Relaxed structures: Pb3ZrTi2O9

In Pb3ZrTi2O9, every Zr atom was replaced by Sn or Hf. Each began in the structure of Pb3ZrTi2O9, and the atoms and the lattice relaxed within its symmetry.

Pb3HfTi2O9 (Pm), relaxed in r2SCAN (VASP):
{"group": "Pm", "cell": {"a": 5.771, "b": 3.985, "c": 8.954, "beta": 105.71}, "sites": [["Hf", "1b", 0.5403, 0.5, 0.0192], ["O", "1a", 0.1649, 0, 0.3393], ["O", "1a", 0.4869, 0, 0.9936], ["O", "1a", 0.8347, 0, 0.663], ["O", "1b", 0.1738, 0.5, 0.8342], ["O", "1b", 0.3249, 0.5, 0.1719], ["O", "1b", 0.4935, 0.5, 0.5017], ["O", "1b", 0.674, 0.5, 0.8253], ["O", "1b", 0.8536, 0.5, 0.1758], ["O", "1b", 0.995, 0.5, 0.5006], ["Pb", "1a", 0.0679, 0, 0.0504], ["Pb", "1a", 0.4209, 0, 0.688], ["Pb", "1a", 0.7502, 0, 0.3774], ["Ti", "1b", 0.2076, 0.5, 0.357], ["Ti", "1b", 0.8922, 0.5, 0.6929]]}
